Relaxed structures from a DFT study of interstitial Si in AlN (P63mc)

They can include metastable forms and reference structures, such as a clean host or a free molecule. Learned potentials proposed many of the starting structures, and made any amorphous part.

A periodic cell (Al78N78Si, charge +4), relaxed in r2SCAN:
157
Lattice="10.8748 2.6908 4.9791 6.2141 5.3816 -9.9581 -1.5535 8.0724 9.9581" pbc="T T T"
Al 7.798 6.259 -7.469
N 7.788 6.261 -5.556
N 10.88 6.261 -5.559
N 4.657 6.252 -5.302
Al 4.656 4.278 -5.113
Al 6.32 7.237 -5.104
Al 9.348 7.166 -4.964
Al 12.426 7.153 -4.97
Si 4.655 6.17 -3.463
N 4.654 4.498 -3.174
N 7.751 4.497 -3.072
N 6.057 7.162 -3.052
N 9.276 7.168 -3.061
N 12.411 7.156 -3.071
N 7.844 9.901 -3.103
N 10.883 9.857 -3.054
N 15.532 7.154 -3.014
N 13.988 9.857 -2.977
Al 6.321 9.103 -2.634
Al 3.085 3.584 -2.461
Al 6.233 3.593 -2.459
Al 13.945 6.234 -2.513
Al 10.855 6.259 -2.476
Al 12.406 8.94 -2.484
Al 15.537 8.946 -2.53
Al 9.352 8.956 -2.471
Al 7.767 6.246 -2.433
Al 4.658 7.735 -1.54
N 6.11 8.842 -0.698
N 1.551 0.9 -0.555
N 3.122 3.609 -0.579
N 6.195 3.618 -0.579
N 13.938 6.231 -0.616
N 7.773 6.26 -0.553
N 10.866 6.268 -0.576
N 9.295 8.944 -0.576
N 12.4 8.95 -0.57
N 4.656 11.646 -0.564
N 7.741 11.624 -0.589
N 10.849 11.644 -0.583
N 13.959 11.702 -0.557
N 4.659 6.348 -0.393
Al 13.869 9.932 -0.125
Al 3.113 1.799 0.016
Al 1.552 4.463 0.036
Al 4.66 4.502 0.038
Al 7.773 4.46 0.047
Al 10.868 4.476 0.024
Al 12.409 7.148 0.011
Al 9.335 7.156 0.038
Al 7.756 9.841 -0.005
Al 10.839 9.861 0.014
Al 9.298 12.549 0.008
Al 6.22 12.56 0.012
Al 4.66 9.9 0.051
Al 3.005 7.086 0.193
Al 6.313 7.085 0.201
N 3.106 1.798 1.912
N 6.197 1.811 1.919
N 1.563 4.488 1.933
N 4.666 4.493 1.933
N 7.772 4.48 1.944
N 10.873 4.48 1.93
N 9.33 7.162 1.934
N 12.44 7.181 1.912
N 4.666 9.831 1.907
N 7.75 9.839 1.884
N 10.903 9.857 1.914
N 14.127 9.853 1.923
N 6.214 12.546 1.906
N 9.298 12.547 1.904
N 15.532 12.528 1.911
N 12.342 12.597 1.866
N -0.005 1.787 1.99
N 3.086 7.173 2.013
N 6.248 7.165 2.024
Al 13.865 11.796 2.338
Al 3.122 3.583 2.509
Al 6.213 3.593 2.531
Al 9.324 3.585 2.533
Al 10.878 6.266 2.525
Al 12.417 8.936 2.538
Al 9.32 8.955 2.506
Al 4.69 11.631 2.483
Al 7.763 11.642 2.495
Al 10.829 11.652 2.494
Al 9.314 14.345 2.497
Al 12.399 14.39 2.502
Al 1.521 6.276 2.552
Al 4.663 6.266 2.559
Al 7.805 6.254 2.582
Al 3.103 8.968 2.551
Al 6.226 8.961 2.56
N 14.081 11.533 4.274
N 0.013 3.625 4.422
N 3.123 3.574 4.405
N 6.228 3.574 4.434
N 1.547 6.296 4.429
N 4.661 6.271 4.442
N 10.879 6.268 4.433
N 3.108 8.982 4.428
N 6.22 8.96 4.435
N 9.314 8.96 4.402
N 12.416 8.952 4.418
N 4.701 11.619 4.371
N 7.777 11.644 4.394
N 10.889 11.638 4.386
N 12.447 14.315 4.405
N 9.324 3.574 4.454
N 7.779 6.259 4.47
Al 1.611 4.518 4.956
Al 4.672 4.475 5.007
Al 7.768 4.47 5.033
Al 10.878 4.48 5.018
Al 3.112 7.183 5.007
Al 6.215 7.167 5.019
Al 9.326 7.176 5.017
Al 1.53 9.832 5.008
Al 4.675 9.839 5.017
Al 7.771 9.861 5.01
Al 10.849 9.854 5.002
Al 6.238 12.534 4.989
Al 9.328 12.543 4.989
Al 12.429 12.521 4.961
Al 13.976 15.236 5.008
N 12.449 12.518 6.849
N -0.006 7.173 6.908
N 3.111 7.194 6.9
N 6.204 7.186 6.918
N 9.323 7.184 6.923
N 1.551 9.88 6.903
N 4.646 9.894 6.904
N 7.76 9.874 6.902
N 10.868 9.858 6.895
N 9.318 12.548 6.887
Al 1.571 6.316 7.477
Al 4.651 6.276 7.477
Al 7.758 6.31 7.471
Al 10.881 6.305 7.474
Al -0.004 8.975 7.5
Al 3.105 8.979 7.493
Al 6.204 8.99 7.485
Al 9.309 8.988 7.493
Al 10.869 11.649 7.478
Al 7.768 11.66 7.49
N 3.098 8.965 9.387
N 6.193 9.002 9.381
N 9.311 8.982 9.397
N 7.76 11.662 9.388
N 10.865 11.654 9.379
Al 6.143 7.222 9.919
Al 9.316 7.209 9.933
Al 4.636 9.884 9.977
Al 7.753 9.878 9.978
Al 10.865 9.876 9.985
N 7.761 9.86 11.886
Al 9.315 8.998 12.475

A periodic cell (Al32N32Si, charge +4), relaxed in r2SCAN:
65
Lattice="7.7677 2.6908 -4.9791 -1.5535 8.0724 -4.9791 7.7677 2.6908 4.9791" pbc="T T T"
N 4.636 9.845 -8.068
N 7.787 9.802 -7.793
Al 6.119 8.88 -7.463
N 4.692 6.26 -5.601
N 7.776 6.297 -5.553
N 6.171 8.95 -5.577
N 9.382 8.947 -5.587
N 3.084 8.953 -5.588
Al 7.782 9.814 -5.647
N 10.93 11.633 -5.608
Al 3.149 7.158 -4.993
Al 6.209 7.169 -5.009
Al 9.332 7.187 -4.968
Al 4.633 9.847 -4.999
Al 10.897 9.854 -4.977
Al 12.41 12.521 -4.955
Al 7.681 4.656 -4.751
Al 0.119 7.005 -4.733
N 1.569 4.428 -3.093
N 4.664 4.438 -3.122
N 6.228 7.133 -3.113
N 3.145 7.16 -3.107
N 9.301 7.228 -3.072
N 12.395 7.208 -3.136
N 14.004 9.823 -3.107
N 4.684 9.865 -3.096
N 10.857 9.864 -3.085
Al 9.336 3.607 -2.965
N 10.926 4.513 -3.044
N 7.723 4.517 -2.876
N 7.705 10.056 -2.825
Al 6.192 8.872 -2.631
Al 3.101 3.544 -2.511
Al 6.153 3.54 -2.462
Al 0.038 3.55 -2.473
Al 1.698 6.181 -2.485
Al 4.676 6.241 -2.515
Al 10.862 6.322 -2.52
Al 3.139 8.935 -2.511
Al 12.416 8.972 -2.513
Al 10.842 11.624 -2.496
Al 7.785 6.354 -2.446
Al 9.315 9.015 -2.44
N 14.147 6.244 -0.672
N 3.088 3.559 -0.617
N 6.17 3.564 -0.574
N 4.684 6.29 -0.622
N 7.79 6.323 -0.57
N 10.929 6.3 -0.642
N 6.282 9.088 -0.628
N 9.357 8.942 -0.535
N 9.341 3.578 -0.294
Al 7.703 4.515 -0.314
Al 11.009 4.54 -0.167
N 1.473 0.839 -0.073
Al 3.14 1.803 0.008
Al 4.619 4.501 -0.045
Al 9.38 7.148 0.006
Al 6.218 7.177 -0.018
Al 12.461 7.181 -0.04
Si 9.392 3.571 1.487
N 10.848 4.442 1.788
N 7.893 4.335 2.015
Al 6.107 3.599 2.328
Al 8.172 2.913 3.524

A periodic cell (Al32N32Si), relaxed in r2SCAN:
65
Lattice="7.7677 2.6908 -4.9791 -1.5535 8.0724 -4.9791 7.7677 2.6908 4.9791" pbc="T T T"
N 7.742 9.831 -8.021
N 4.654 9.861 -8.04
Al 6.202 8.941 -7.442
N 4.621 6.374 -5.635
N 3.039 8.987 -5.552
N 10.926 11.593 -5.575
N 7.658 6.299 -5.456
N 9.271 8.926 -5.537
N 6.174 8.988 -5.546
Al 3.076 7.168 -4.98
Al 10.85 9.823 -4.972
Al 4.616 9.873 -4.989
Al 12.433 12.534 -4.962
Al 7.758 4.473 -4.938
Al 6.126 7.215 -4.934
Al 7.713 9.885 -4.937
Al 9.106 7.243 -4.714
Al 3.285 3.692 -3.479
N 4.876 4.61 -3.396
N 1.505 4.556 -3.299
N 7.767 4.477 -3.051
N 3.094 7.143 -3.081
N 4.638 9.853 -3.098
N 10.857 9.866 -3.089
N 14.011 9.853 -3.063
N 6.164 7.219 -3.047
N 7.736 9.94 -3.044
N 10.872 4.379 -2.857
N 9.21 7.239 -2.857
N 12.468 7.2 -2.946
Al 10.846 6.275 -2.62
Al 6.176 3.598 -2.517
Al 1.538 6.245 -2.501
Al 4.646 6.238 -2.51
Al 7.663 6.256 -2.457
Al 6.207 8.997 -2.464
Al 12.435 9.025 -2.511
Al 10.849 11.677 -2.512
Al 9.254 3.525 -2.449
Al 0.101 3.561 -2.443
Al 3.16 8.903 -2.449
Al 9.278 9.067 -2.447
Si 2.581 3.306 -1.496
N 6.141 3.59 -0.596
N 9.248 3.559 -0.597
N 4.621 6.215 -0.585
N 7.688 6.234 -0.602
N 14.057 6.217 -0.649
N 6.195 8.926 -0.57
N 9.288 9.029 -0.593
N 1.532 0.831 -0.48
N 10.897 6.292 -0.524
Al 12.577 7.264 -0.284
Al 10.868 4.376 -0.192
Al 9.214 7.215 -0.193
Al 7.727 4.472 0.011
Al 6.181 7.141 0.025
Al 7.721 9.816 0.049
Al 4.641 4.473 0.094
N 2.991 3.538 0.188
Al 3.06 1.604 0.263
N 10.92 4.416 1.676
N 7.751 4.484 1.883
Al 6.261 3.559 2.469
Al 9.35 3.731 2.543

A periodic cell (Al32N32Si), relaxed in r2SCAN:
65
Lattice="7.7677 2.6908 -4.9791 -1.5535 8.0724 -4.9791 7.7677 2.6908 4.9791" pbc="T T T"
N 4.756 9.859 -8.121
N 7.787 9.832 -8.045
Al 6.213 8.937 -7.471
Al 3.102 7.364 -5.974
N 3.074 9.214 -5.89
N 4.742 6.28 -5.842
N 7.749 6.253 -5.556
N 6.175 8.946 -5.568
N 9.201 8.916 -5.357
N 10.857 11.745 -5.403
Al 10.852 9.857 -5.135
Al 7.737 4.47 -4.962
Al 6.178 7.145 -5.021
Al 4.601 9.821 -4.992
Al 12.463 12.613 -4.991
Al 4.578 4.601 -4.892
Al 9.284 7.103 -4.931
Al 7.667 9.887 -4.939
Si 3.279 6.719 -3.916
N 7.778 4.457 -3.064
N 10.883 4.456 -3.081
N 6.16 7.104 -3.069
N 9.3 7.109 -3.073
N 12.409 7.095 -3.105
N 4.601 9.822 -3.062
N 7.665 9.87 -3.078
N 14.049 9.876 -3.113
N 1.526 4.491 -3.023
N 10.847 9.893 -3.019
N 4.728 4.3 -2.942
Al 10.853 11.837 -2.78
Al 9.213 8.916 -2.663
Al 12.507 8.909 -2.716
Al 9.329 3.563 -2.499
Al 7.773 6.234 -2.468
Al 10.866 6.266 -2.47
Al 6.156 8.927 -2.489
Al 6.291 3.496 -2.43
Al 3.081 3.561 -2.449
Al 3.07 9.015 -2.351
Al 4.787 6.054 -2.274
N 3.043 7.139 -2.254
Al 1.399 6.187 -2.247
N 9.256 8.976 -0.764
N 1.535 0.888 -0.573
N 3.068 3.588 -0.564
N 9.303 3.576 -0.608
N 7.802 6.283 -0.578
N 10.862 6.305 -0.587
N 13.94 6.319 -0.572
N 6.206 8.961 -0.608
N 6.261 3.556 -0.545
N 4.734 6.211 -0.407
Al 3.109 1.777 -0.028
Al 4.67 4.38 0.02
Al 7.771 4.491 0.024
Al 10.8 4.538 -0.008
Al 6.278 7.191 0.015
Al 9.361 7.247 0.015
Al 7.776 9.856 -0.016
N 10.747 4.514 1.845
N 7.73 4.465 1.918
Al 6.183 3.568 2.518
Al 9.273 3.576 2.508
Al 7.755 6.24 2.509

A periodic cell (Al32N32Si), relaxed in r2SCAN:
65
Lattice="7.7677 2.6908 -4.9791 -1.5535 8.0724 -4.9791 7.7677 2.6908 4.9791" pbc="T T T"
N 4.722 9.901 -8.098
N 7.793 10.046 -7.683
Al 3.159 8.999 -7.498
Al 6.237 9.031 -7.431
N 4.636 6.326 -5.559
N 7.76 6.32 -5.616
N 3.17 9.025 -5.636
N 10.877 11.691 -5.566
N 6.225 9.002 -5.502
N 9.355 8.975 -5.463
Al 4.676 4.526 -4.985
Al 7.745 4.554 -4.956
Al 9.348 7.12 -5.037
Al 2.943 7.242 -4.957
Al 6.2 7.173 -5.031
Al 4.653 9.922 -5.026
Al 7.782 9.896 -4.966
Al 10.959 9.902 -5.047
Al 12.465 12.565 -5.027
Si 0.527 7.743 -4.377
N 6.237 7.125 -3.167
N 9.346 7.096 -3.191
N 10.977 9.941 -3.184
N 4.585 9.951 -3.153
N 4.69 4.482 -3.094
N 1.588 4.556 -3.073
N 12.445 7.237 -3.063
N 14.012 9.942 -3.086
N 7.785 4.523 -3.046
N 10.884 4.565 -3.001
N 3.194 7.192 -2.989
N 7.766 9.815 -2.929
Al 9.524 8.894 -2.782
Al 6.019 8.903 -2.725
Al 0.018 3.643 -2.507
Al 3.151 3.604 -2.482
Al 6.242 3.613 -2.501
Al 4.715 6.257 -2.492
Al 7.788 6.311 -2.528
Al 3.095 9.005 -2.472
Al 12.446 9.027 -2.461
Al 1.628 6.334 -2.397
Al 10.903 6.342 -2.447
Al 9.331 3.778 -2.28
N 9.607 8.686 -0.979
Al 7.762 9.144 -0.991
N 5.967 8.772 -0.876
N 3.159 3.591 -0.604
N 6.246 3.635 -0.602
N 4.682 6.219 -0.604
N 10.937 6.239 -0.553
N 7.786 6.345 -0.599
N 14.005 6.301 -0.591
N 1.543 1.092 -0.546
N 9.328 3.658 -0.424
Al 3.182 1.803 0.046
Al 4.672 4.482 0.015
Al 7.756 4.544 0.043
Al 6.163 7.148 0
Al 9.413 7.142 -0.005
Al 10.927 4.497 0.065
N 7.773 4.532 1.919
N 10.896 4.495 1.937
Al 6.218 3.636 2.5
Al 9.329 3.645 2.537

A periodic cell (Al32N32Si, charge -2), relaxed in r2SCAN:
65
Lattice="7.7677 2.6908 -4.9791 -1.5535 8.0724 -4.9791 7.7677 2.6908 4.9791" pbc="T T T"
N 4.71 9.868 -8.049
Al 3.132 8.955 -7.449
Al 6.18 8.961 -7.306
N 7.742 9.918 -7.152
N 3.077 8.959 -5.561
N 4.585 6.307 -5.514
N 7.739 6.302 -5.545
N 10.867 11.72 -5.541
N 6.104 8.941 -5.369
N 9.455 8.921 -5.388
Al 7.774 9.894 -5.189
Al 7.784 4.496 -5.002
Al 6.165 7.129 -4.956
Al 9.365 7.089 -4.988
Al 4.564 9.909 -4.973
Al 10.993 9.917 -4.991
Al 12.453 12.584 -4.999
Al 4.627 4.535 -4.926
Al 2.909 7.188 -4.861
Si 0.497 6.957 -3.9
N 7.82 4.492 -3.069
N 6.279 7.117 -3.108
N 9.345 7.122 -3.136
N 7.731 9.915 -3.078
N 10.962 9.922 -3.139
N 4.563 9.967 -3.124
N 4.706 4.487 -3.025
N 10.868 4.524 -2.978
N 12.41 7.219 -3.028
N 13.979 9.908 -2.993
N 1.656 4.341 -2.899
N 3.313 7.205 -2.893
Al 6.081 8.937 -2.769
Al 9.401 8.957 -2.785
Al 6.264 3.592 -2.494
Al 7.82 6.314 -2.471
Al 3.206 3.514 -2.387
Al 0.007 3.612 -2.441
Al 4.799 6.271 -2.39
Al 10.87 6.328 -2.426
Al 3.117 8.999 -2.437
Al 12.414 9 -2.431
Al 9.341 3.678 -2.318
Al 1.801 6.163 -2.328
N 9.378 8.971 -0.968
Al 7.662 9.948 -0.982
N 1.48 1.099 -0.917
N 6.025 8.965 -0.91
N 6.224 3.613 -0.608
N 13.96 6.322 -0.558
N 7.786 6.364 -0.58
N 3.179 3.516 -0.507
N 4.777 6.287 -0.51
N 10.838 6.382 -0.532
N 9.316 3.747 -0.384
Al 7.707 4.598 0.006
Al 10.917 4.601 0.024
Al 6.309 7.354 0.048
Al 3.018 1.634 0.061
Al 4.679 4.498 0.059
Al 9.239 7.398 0.12
N 10.984 4.502 1.872
N 7.656 4.568 1.854
Al 9.307 3.761 2.206
Al 6.185 3.636 2.516

A periodic cell (Al32N32Si, charge -2), relaxed in r2SCAN:
65
Lattice="7.7677 2.6908 -4.9791 -1.5535 8.0724 -4.9791 7.7677 2.6908 4.9791" pbc="T T T"
N 7.709 9.89 -8.028
N 4.679 10.034 -7.87
Al 6.149 8.935 -7.425
Al 3.091 9.277 -7.234
N 10.704 11.815 -5.817
N 9.287 8.989 -5.628
N 7.823 6.254 -5.495
N 6.215 8.961 -5.526
Al 10.943 9.945 -5.452
N 4.781 6.19 -5.32
N 3.08 9.121 -5.344
Al 3.137 7.207 -5.143
Al 7.76 9.885 -4.96
Al 4.672 4.376 -4.906
Al 7.738 4.455 -4.915
Al -0.056 7.185 -4.937
Al 6.295 7.187 -4.908
Al 9.326 7.227 -4.92
Al 4.709 9.916 -4.918
Al 12.307 12.346 -4.824
N 12.035 10.585 -4.149
N 4.65 4.425 -3.063
N 1.568 4.511 -3.054
N 10.746 4.551 -3.078
N 3.073 7.194 -3.114
N 4.676 9.846 -3.064
N 7.649 9.865 -3.065
N 7.738 4.522 -3.02
N 9.235 7.128 -3.028
N 12.503 7.065 -3.016
N 6.235 7.197 -3.046
Si 10.995 9.894 -2.954
N 14.13 9.791 -2.902
Al 4.666 6.245 -2.655
Al 3.032 9.048 -2.663
Al 1.504 6.302 -2.542
Al 0.105 3.557 -2.4
Al 9.265 3.607 -2.437
Al 3.093 3.656 -2.441
Al 6.22 3.684 -2.376
Al 7.712 6.271 -2.384
Al 10.846 6.324 -2.445
Al 9.097 8.887 -2.446
Al 6.152 8.951 -2.413
Al 12.719 8.763 -2.214
N 4.682 6.107 -0.822
N 1.538 0.896 -0.563
N 10.823 6.327 -0.56
N 6.21 8.975 -0.553
N 9.267 8.978 -0.552
N 3.083 3.622 -0.544
N 6.231 3.626 -0.495
N 9.266 3.613 -0.537
N 13.987 6.192 -0.512
N 7.693 6.311 -0.495
Al 4.657 4.486 0.043
Al 10.829 4.519 -0.005
Al 9.264 7.192 0.042
Al 3.018 1.855 0.064
Al 7.741 4.535 0.097
Al 5.951 7.201 0.157
N 10.834 4.583 1.927
N 7.787 4.466 1.987
Al 9.349 3.568 2.521
Al 6.264 3.492 2.583

A periodic cell (Al32N32Si, charge +3, atomic moments summing to 0.6 μB), relaxed in r2SCAN:
65
Lattice="7.7677 2.6908 -4.9791 -1.5535 8.0724 -4.9791 7.7677 2.6908 4.9791" pbc="T T T"
N 7.78 9.836 -8.043
N 4.654 9.87 -8.047
Al 6.219 8.974 -7.468
Si 6.214 5.341 -6.134
N 3.133 8.909 -5.567
N 9.296 8.918 -5.559
N 6.215 8.976 -5.562
N 10.878 11.659 -5.559
N 4.793 6.167 -5.525
N 7.627 6.168 -5.523
Al 0.037 7.124 -4.952
Al 3.098 7.147 -4.962
Al 9.315 7.151 -4.951
Al 4.649 9.827 -4.982
Al 10.828 9.861 -4.984
Al 12.418 12.527 -4.952
Al 7.773 9.852 -4.949
Al 7.949 4.346 -4.764
Al 4.479 4.353 -4.764
Al 6.209 7.346 -4.77
N 10.879 4.441 -3.064
N 1.578 4.47 -3.078
N 3.121 7.135 -3.076
N 9.287 7.131 -3.069
N 12.368 7.129 -3.118
N 4.658 9.804 -3.08
N 7.763 9.834 -3.058
N 10.83 9.859 -3.084
N 13.967 9.892 -3.116
N 4.636 4.449 -2.952
N 7.781 4.445 -2.953
N 6.205 7.166 -2.958
Al 12.379 8.967 -2.735
Al 10.845 6.224 -2.487
Al 1.556 6.252 -2.477
Al 3.103 8.933 -2.477
Al 9.305 8.933 -2.483
Al 10.87 11.643 -2.484
Al 3.066 3.524 -2.428
Al 6.207 3.549 -2.41
Al 9.367 3.529 -2.428
Al 4.637 6.261 -2.413
Al 7.769 6.255 -2.412
Al 6.221 8.987 -2.429
N 1.597 0.839 -0.571
N 3.048 3.526 -0.56
N 9.335 3.547 -0.561
N 10.84 6.226 -0.581
N 9.358 8.927 -0.587
N 6.21 9.001 -0.561
N 6.193 3.559 -0.519
N 4.63 6.264 -0.53
N 7.753 6.263 -0.524
N 13.977 6.404 -0.532
Al 3.141 1.738 0.028
Al 4.603 4.449 -0.039
Al 7.786 4.444 -0.035
Al 10.861 4.437 0.03
Al 6.19 7.193 -0.036
Al 9.318 7.154 -0.001
N 7.8 4.436 1.868
N 10.873 4.456 1.921
Al 6.199 3.525 2.212
Al 7.789 6.275 2.234
Al 9.339 3.545 2.504

A periodic cell (Al32N32Si, charge +4), relaxed in HSE06:
65
Lattice="7.7677 2.6908 -4.9791 -1.5535 8.0724 -4.9791 7.7677 2.6908 4.9791" pbc="T T T"
N 7.732 9.835 -8.089
N 4.669 9.858 -8.085
Al 6.201 8.928 -7.47
N 4.667 6.225 -5.573
N 3.2 8.872 -5.642
N 6.237 8.92 -5.57
N 9.282 9.085 -5.634
N 10.832 11.684 -5.594
N 7.797 6.119 -5.504
Al 9.28 7.368 -5.226
Si 7.617 4.388 -5.102
Al 3.116 7.109 -5
Al 6.166 7.149 -4.958
Al 4.691 9.832 -4.998
Al 7.722 9.875 -4.952
Al 10.865 9.886 -5.001
Al 12.407 12.504 -4.989
Al 4.624 4.485 -4.926
Al 9.384 5.413 -3.998
N 7.826 4.518 -3.255
N 10.768 4.514 -3.154
N 9.295 7.071 -3.156
N 3.077 7.183 -3.112
N 6.155 7.168 -3.079
N 12.425 7.159 -3.075
N 7.741 9.839 -3.058
N 10.855 9.812 -3.111
N 13.969 9.836 -3.062
N 4.616 9.855 -3.102
N 1.526 4.474 -3.013
N 4.643 4.464 -3.045
Al 1.534 6.306 -2.553
Al 10.914 11.597 -2.558
Al 6.171 3.546 -2.49
Al 3.082 3.56 -2.502
Al 4.607 6.272 -2.477
Al 3.081 8.96 -2.519
Al 6.163 8.959 -2.493
Al 9.304 8.956 -2.506
Al 12.419 8.952 -2.493
Al 9.311 3.445 -2.403
Al 7.634 6.346 -2.401
Al 10.968 6.329 -2.353
N 6.193 3.565 -0.61
N 9.279 3.593 -0.564
N 4.616 6.247 -0.588
N 7.735 6.264 -0.563
N 13.982 6.273 -0.596
N 6.179 8.946 -0.602
N 9.292 8.948 -0.606
N 1.434 0.975 -0.537
N 2.988 3.51 -0.519
N 10.853 6.268 -0.518
Al 3.253 1.65 -0.273
Al 4.634 4.466 0.01
Al 7.723 4.474 0.015
Al 10.848 4.464 0.044
Al 6.16 7.157 0.018
Al 9.281 7.17 0.042
Al 7.719 9.814 -0.007
N 7.742 4.458 1.906
N 10.864 4.443 1.973
Al 6.193 3.558 2.427
Al 9.28 3.562 2.446
Al 7.737 6.238 2.449

A periodic cell (Al32N32Si, charge +3, net moment 1 μB), relaxed in HSE06:
65
Lattice="7.7677 2.6908 -4.9791 -1.5535 8.0724 -4.9791 7.7677 2.6908 4.9791" pbc="T T T"
N 4.803 9.979 -8.015
N 7.632 9.98 -8.016
Al 3.113 8.993 -7.441
Al 6.219 8.798 -7.258
N 7.77 6.343 -5.57
N 3.14 9.014 -5.56
N 9.308 9.009 -5.566
N 10.849 11.674 -5.568
N 4.667 6.31 -5.546
N 6.223 8.979 -5.447
Al 7.783 4.552 -5.26
Al 12.404 12.558 -5.238
Al 4.645 4.526 -4.964
Al 3.125 7.211 -4.974
Al 9.326 7.212 -4.966
Al 10.873 9.892 -4.966
Al 6.207 7.159 -4.918
Al 4.658 9.889 -4.903
Al 7.792 9.884 -4.904
Si 7.768 2.732 -3.642
N 1.527 4.546 -3.078
N 4.617 4.543 -3.058
N 10.909 4.537 -3.07
N 3.07 7.217 -3.077
N 9.317 7.176 -3.069
N 12.413 7.217 -3.05
N 10.9 9.918 -3.069
N 13.98 9.861 -3.071
N 7.772 4.357 -3.025
N 6.219 7.144 -3.049
N 4.674 9.882 -3.015
N 7.798 9.88 -3.019
Al 0.011 3.627 -2.494
Al 3.073 3.643 -2.461
Al 1.562 6.306 -2.473
Al 4.624 6.33 -2.462
Al 7.778 6.309 -2.463
Al 10.888 6.326 -2.459
Al 3.109 8.989 -2.492
Al 6.238 8.953 -2.525
Al 9.368 8.974 -2.496
Al 12.423 8.983 -2.459
Al 6.031 3.727 -2.273
Al 9.503 3.721 -2.272
N 1.611 0.94 -0.625
N 3.103 3.631 -0.573
N 4.649 6.309 -0.573
N 7.774 6.276 -0.58
N 10.878 6.306 -0.567
N 13.954 6.326 -0.619
N 6.231 8.948 -0.623
N 9.369 8.975 -0.596
N 6.199 3.629 -0.464
N 9.346 3.624 -0.463
Al 7.822 9.866 -0.248
Al 3.135 1.848 0.002
Al 6.21 7.173 0.001
Al 9.327 7.191 0.005
Al 4.615 4.544 0.062
Al 7.774 4.523 0.078
Al 10.916 4.548 0.063
N 10.934 4.546 1.931
N 7.788 4.513 1.97
Al 6.195 3.628 2.454
Al 9.378 3.623 2.451

A periodic cell (Al32N32Si, charge +2), relaxed in HSE06:
65
Lattice="7.7677 2.6908 -4.9791 -1.5535 8.0724 -4.9791 7.7677 2.6908 4.9791" pbc="T T T"
Si 6.22 10.759 -8.616
N 4.795 9.939 -7.944
N 7.64 9.94 -7.931
Al 3.126 8.977 -7.455
Al 6.217 8.767 -7.245
N 4.635 6.29 -5.567
N 7.768 6.263 -5.578
N 3.133 8.986 -5.571
N 9.319 8.971 -5.571
N 10.89 11.668 -5.578
N 6.228 8.924 -5.435
Al 7.775 4.429 -5.263
Al 12.482 12.58 -5.265
Al 3.09 7.191 -4.987
Al 9.313 7.168 -4.982
Al 10.878 9.878 -4.982
Al 6.206 7.091 -4.942
Al 7.799 9.849 -4.93
Al 4.656 9.854 -4.934
N 1.519 4.518 -3.087
N 4.618 4.51 -3.08
N 10.902 4.509 -3.082
N 6.213 7.084 -3.085
N 3.062 7.19 -3.087
N 9.303 7.15 -3.083
N 12.386 7.201 -3.087
N 13.975 9.833 -3.082
N 4.67 9.855 -3.056
N 7.791 9.853 -3.053
N 10.888 9.896 -3.083
N 7.773 4.332 -2.969
Al 6.231 8.899 -2.588
Al 3.069 3.617 -2.482
Al 1.541 6.286 -2.481
Al 4.617 6.298 -2.482
Al 7.77 6.258 -2.477
Al 10.873 6.302 -2.478
Al 3.117 8.968 -2.501
Al 9.35 8.954 -2.504
Al 12.407 8.96 -2.479
Al 6.035 3.691 -2.279
Al 9.499 3.687 -2.267
N 1.655 0.946 -0.722
N 13.891 6.332 -0.715
N 6.223 8.856 -0.724
N 3.101 3.604 -0.594
N 7.767 6.248 -0.593
N 4.643 6.277 -0.594
N 10.852 6.295 -0.587
N 9.317 8.972 -0.601
N 6.189 3.603 -0.467
N 9.368 3.6 -0.456
Al 7.73 9.888 -0.293
Al 3.131 1.818 -0.024
Al 4.602 4.52 0.037
Al 7.777 4.495 0.045
Al 10.945 4.534 0.038
Al 6.206 7.143 -0.024
Al 9.299 7.183 -0.008
Al 12.398 7.193 -0.018
N 7.784 4.484 1.922
N 10.953 4.532 1.895
Al 6.177 3.611 2.397
Al 9.39 3.609 2.392
Al 7.774 6.271 2.478

A periodic cell (Al32N32Si, charge +1, net moment 1 μB), relaxed in HSE06:
65
Lattice="7.7677 2.6908 -4.9791 -1.5535 8.0724 -4.9791 7.7677 2.6908 4.9791" pbc="T T T"
N 4.717 9.88 -8.052
Al 3.139 8.996 -7.451
Al 6.178 8.972 -7.328
N 7.846 9.92 -7.297
N 4.65 6.292 -5.56
N 7.772 6.294 -5.562
N 3.1 8.977 -5.564
N 10.874 11.68 -5.551
N 6.163 8.962 -5.426
N 9.405 8.932 -5.329
Al 7.774 9.884 -5.052
Al 4.669 4.51 -4.962
Al 7.783 4.486 -5
Al 6.204 7.141 -4.976
Al 3.071 7.184 -4.985
Al 4.604 9.908 -4.974
Al 12.457 12.568 -4.993
Al 9.341 7.099 -4.924
Al 10.963 9.91 -4.932
Si 0.541 7.499 -3.906
N 4.68 4.489 -3.066
N 7.806 4.484 -3.059
N 6.217 7.119 -3.113
N 9.333 7.12 -3.071
N 12.427 7.214 -3.065
N 4.572 9.92 -3.107
N 10.948 9.92 -3.075
N 14.008 9.943 -3.069
N 1.579 4.53 -3.048
N 10.841 4.507 -3.018
N 3.127 7.156 -3.015
N 7.744 9.874 -2.984
Al 6.063 8.909 -2.698
Al 9.434 8.928 -2.673
Al 0.003 3.639 -2.472
Al 3.145 3.596 -2.462
Al 6.233 3.599 -2.491
Al 4.701 6.258 -2.46
Al 7.766 6.298 -2.478
Al 10.902 6.315 -2.456
Al 3.085 8.98 -2.46
Al 12.461 9 -2.471
Al 9.307 3.819 -2.188
Al 1.748 6.176 -2.19
Al 7.671 9.832 -0.998
N 1.524 0.995 -0.797
N 6.082 8.916 -0.812
N 9.378 8.926 -0.787
N 3.126 3.571 -0.569
N 6.215 3.612 -0.597
N 4.691 6.276 -0.569
N 7.77 6.323 -0.582
N 10.889 6.31 -0.567
N 13.985 6.293 -0.569
N 9.313 3.697 -0.349
Al 3.08 1.756 -0.005
Al 4.66 4.493 0.019
Al 6.223 7.232 -0.012
Al 9.33 7.215 -0.013
Al 7.693 4.564 0.051
Al 10.94 4.552 0.052
N 10.942 4.532 1.905
N 7.698 4.562 1.903
Al 9.314 3.733 2.3
Al 6.194 3.618 2.514
